Relaxed structures: Ga2NAs

In Ga2NAs, every As atom was replaced by P or Sb. Each began in the structure of Ga2NAs, and the atoms and the lattice relaxed within its symmetry.

Ga2NSb (P3m1), unstable to distortion according to a learned potential, relaxed in PBE (Quantum ESPRESSO):
{"group": "P3m1", "cell": {"a": 3.712, "c": 6.671}, "sites": [["Ga", "1a", 0, 0, 0.5791], ["Ga", "1c", "2/3", "1/3", 0.9384], ["N", "1a", 0, 0, 0.8724], ["Sb", "1c", "2/3", "1/3", 0.3581]]}

Ga2NP (P3m1), held on the lattice of Ga2NAs, relaxed in PBE (Quantum ESPRESSO):
{"group": "P3m1", "cell": {"a": 3.627, "c": 6.097}, "sites": [["Ga", "1a", 0, 0, 0.5384], ["Ga", "1c", "2/3", "1/3", 0.9672], ["N", "1a", 0, 0, 0.8696], ["P", "1c", "2/3", "1/3", 0.3728]]}
